Relaxed structures: Y3PdAg2

Hydrostatic pressure was applied to Y3PdAg2. The atoms and the lattice relaxed at each pressure.

Y3PdAg2 (P4/mmm), relaxed in rev-vdW-DF2 (VASP):
{"group": "P4/mmm", "cell": {"a": 3.548, "c": 10.794}, "sites": [["Ag", "2h", 0.5, 0.5, 0.1694], ["Pd", "1d", 0.5, 0.5, 0.5], ["Y", "1a", 0, 0, 0], ["Y", "2g", 0, 0, 0.3425]]}

Y3PdAg2 (P4/mmm), relaxed in r2SCAN-L (VASP):
{"group": "P4/mmm", "cell": {"a": 3.572, "c": 10.881}, "sites": [["Ag", "2h", 0.5, 0.5, 0.1695], ["Pd", "1d", 0.5, 0.5, 0.5], ["Y", "1a", 0, 0, 0], ["Y", "2g", 0, 0, 0.3425]]}

Y3PdAg2 (P4/mmm), relaxed in LDA (SIESTA):
{"group": "P4/mmm", "cell": {"a": 3.487, "c": 10.57}, "sites": [["Ag", "2h", 0.5, 0.5, 0.1696], ["Pd", "1d", 0.5, 0.5, 0.5], ["Y", "1a", 0, 0, 0], ["Y", "2g", 0, 0, 0.3423]]}

Y3PdAg2 (P4/mmm), at 0.5 GPa, relaxed in r2SCAN (our DFT code):
{"group": "P4/mmm", "cell": {"a": 3.558, "c": 10.832}, "sites": [["Ag", "2h", 0.5, 0.5, 0.1695], ["Pd", "1d", 0.5, 0.5, 0.5], ["Y", "1a", 0, 0, 0], ["Y", "2g", 0, 0, 0.3423]]}

Y3PdAg2 (P4/mmm), at 0.5 GPa, relaxed in PBEsol (our DFT code):
{"group": "P4/mmm", "cell": {"a": 3.52, "c": 10.699}, "sites": [["Ag", "2h", 0.5, 0.5, 0.1696], ["Pd", "1d", 0.5, 0.5, 0.5], ["Y", "1a", 0, 0, 0], ["Y", "2g", 0, 0, 0.3424]]}

Y3PdAg2 (P4/mmm), at 0.5 GPa, relaxed in rev-vdW-DF2 (VASP):
{"group": "P4/mmm", "cell": {"a": 3.541, "c": 10.771}, "sites": [["Ag", "2h", 0.5, 0.5, 0.1694], ["Pd", "1d", 0.5, 0.5, 0.5], ["Y", "1a", 0, 0, 0], ["Y", "2g", 0, 0, 0.3424]]}

Y3PdAg2 (P4/mmm), at 0.5 GPa, relaxed in r2SCAN+SOC (our DFT code):
{"group": "P4/mmm", "cell": {"a": 3.559, "c": 10.813}, "sites": [["Ag", "2h", 0.5, 0.5, 0.1696], ["Pd", "1d", 0.5, 0.5, 0.5], ["Y", "1a", 0, 0, 0], ["Y", "2g", 0, 0, 0.3421]]}

Y3PdAg2 (P4/mmm), at 0.5 GPa, relaxed in r2SCAN-L (VASP):
{"group": "P4/mmm", "cell": {"a": 3.563, "c": 10.859}, "sites": [["Ag", "2h", 0.5, 0.5, 0.1694], ["Pd", "1d", 0.5, 0.5, 0.5], ["Y", "1a", 0, 0, 0], ["Y", "2g", 0, 0, 0.3424]]}

Y3PdAg2 (P4/mmm), at 0.5 GPa, relaxed in HSE06 (our DFT code):
{"group": "P4/mmm", "cell": {"a": 3.586, "c": 10.822}, "sites": [["Ag", "2h", 0.5, 0.5, 0.1691], ["Pd", "1d", 0.5, 0.5, 0.5], ["Y", "1a", 0, 0, 0], ["Y", "2g", 0, 0, 0.3426]]}

Y3PdAg2 (P4/mmm), at 0.5 GPa, relaxed in LDA (SIESTA):
{"group": "P4/mmm", "cell": {"a": 3.48, "c": 10.552}, "sites": [["Ag", "2h", 0.5, 0.5, 0.1696], ["Pd", "1d", 0.5, 0.5, 0.5], ["Y", "1a", 0, 0, 0], ["Y", "2g", 0, 0, 0.3422]]}

Y3PdAg2 (P4/mmm), at 1 GPa, relaxed in r2SCAN (our DFT code):
{"group": "P4/mmm", "cell": {"a": 3.551, "c": 10.81}, "sites": [["Ag", "2h", 0.5, 0.5, 0.1695], ["Pd", "1d", 0.5, 0.5, 0.5], ["Y", "1a", 0, 0, 0], ["Y", "2g", 0, 0, 0.3423]]}

Y3PdAg2 (P4/mmm), at 1 GPa, relaxed in PBEsol (our DFT code):
{"group": "P4/mmm", "cell": {"a": 3.513, "c": 10.679}, "sites": [["Ag", "2h", 0.5, 0.5, 0.1696], ["Pd", "1d", 0.5, 0.5, 0.5], ["Y", "1a", 0, 0, 0], ["Y", "2g", 0, 0, 0.3423]]}

Y3PdAg2 (P4/mmm), at 1 GPa, relaxed in rev-vdW-DF2 (VASP):
{"group": "P4/mmm", "cell": {"a": 3.534, "c": 10.749}, "sites": [["Ag", "2h", 0.5, 0.5, 0.1695], ["Pd", "1d", 0.5, 0.5, 0.5], ["Y", "1a", 0, 0, 0], ["Y", "2g", 0, 0, 0.3423]]}

Y3PdAg2 (P4/mmm), at 1 GPa, relaxed in r2SCAN+SOC (our DFT code):
{"group": "P4/mmm", "cell": {"a": 3.552, "c": 10.791}, "sites": [["Ag", "2h", 0.5, 0.5, 0.1697], ["Pd", "1d", 0.5, 0.5, 0.5], ["Y", "1a", 0, 0, 0], ["Y", "2g", 0, 0, 0.342]]}

Y3PdAg2 (P4/mmm), at 1 GPa, relaxed in r2SCAN-L (VASP):
{"group": "P4/mmm", "cell": {"a": 3.556, "c": 10.834}, "sites": [["Ag", "2h", 0.5, 0.5, 0.1694], ["Pd", "1d", 0.5, 0.5, 0.5], ["Y", "1a", 0, 0, 0], ["Y", "2g", 0, 0, 0.3423]]}

Y3PdAg2 (P4/mmm), at 1 GPa, relaxed in HSE06 (our DFT code):
{"group": "P4/mmm", "cell": {"a": 3.579, "c": 10.794}, "sites": [["Ag", "2h", 0.5, 0.5, 0.1692], ["Pd", "1d", 0.5, 0.5, 0.5], ["Y", "1a", 0, 0, 0], ["Y", "2g", 0, 0, 0.3424]]}

Y3PdAg2 (P4/mmm), at 1 GPa, relaxed in LDA (SIESTA):
{"group": "P4/mmm", "cell": {"a": 3.475, "c": 10.534}, "sites": [["Ag", "2h", 0.5, 0.5, 0.1696], ["Pd", "1d", 0.5, 0.5, 0.5], ["Y", "1a", 0, 0, 0], ["Y", "2g", 0, 0, 0.3422]]}

Y3PdAg2 (P4/mmm), at 1.5 GPa, relaxed in r2SCAN (our DFT code):
{"group": "P4/mmm", "cell": {"a": 3.544, "c": 10.787}, "sites": [["Ag", "2h", 0.5, 0.5, 0.1696], ["Pd", "1d", 0.5, 0.5, 0.5], ["Y", "1a", 0, 0, 0], ["Y", "2g", 0, 0, 0.3422]]}

Y3PdAg2 (P4/mmm), at 1.5 GPa, relaxed in PBEsol (our DFT code):
{"group": "P4/mmm", "cell": {"a": 3.507, "c": 10.659}, "sites": [["Ag", "2h", 0.5, 0.5, 0.1696], ["Pd", "1d", 0.5, 0.5, 0.5], ["Y", "1a", 0, 0, 0], ["Y", "2g", 0, 0, 0.3423]]}

Y3PdAg2 (P4/mmm), at 1.5 GPa, relaxed in rev-vdW-DF2 (VASP):
{"group": "P4/mmm", "cell": {"a": 3.527, "c": 10.727}, "sites": [["Ag", "2h", 0.5, 0.5, 0.1695], ["Pd", "1d", 0.5, 0.5, 0.5], ["Y", "1a", 0, 0, 0], ["Y", "2g", 0, 0, 0.3423]]}

Y3PdAg2 (P4/mmm), at 1.5 GPa, relaxed in r2SCAN+SOC (our DFT code):
{"group": "P4/mmm", "cell": {"a": 3.546, "c": 10.769}, "sites": [["Ag", "2h", 0.5, 0.5, 0.1697], ["Pd", "1d", 0.5, 0.5, 0.5], ["Y", "1a", 0, 0, 0], ["Y", "2g", 0, 0, 0.342]]}

Y3PdAg2 (P4/mmm), at 1.5 GPa, relaxed in r2SCAN-L (VASP):
{"group": "P4/mmm", "cell": {"a": 3.549, "c": 10.811}, "sites": [["Ag", "2h", 0.5, 0.5, 0.1694], ["Pd", "1d", 0.5, 0.5, 0.5], ["Y", "1a", 0, 0, 0], ["Y", "2g", 0, 0, 0.3422]]}

Y3PdAg2 (P4/mmm), at 1.5 GPa, relaxed in HSE06 (our DFT code):
{"group": "P4/mmm", "cell": {"a": 3.572, "c": 10.767}, "sites": [["Ag", "2h", 0.5, 0.5, 0.1692], ["Pd", "1d", 0.5, 0.5, 0.5], ["Y", "1a", 0, 0, 0], ["Y", "2g", 0, 0, 0.3423]]}

Y3PdAg2 (P4/mmm), at 1.5 GPa, relaxed in LDA (SIESTA):
{"group": "P4/mmm", "cell": {"a": 3.469, "c": 10.516}, "sites": [["Ag", "2h", 0.5, 0.5, 0.1696], ["Pd", "1d", 0.5, 0.5, 0.5], ["Y", "1a", 0, 0, 0], ["Y", "2g", 0, 0, 0.3421]]}
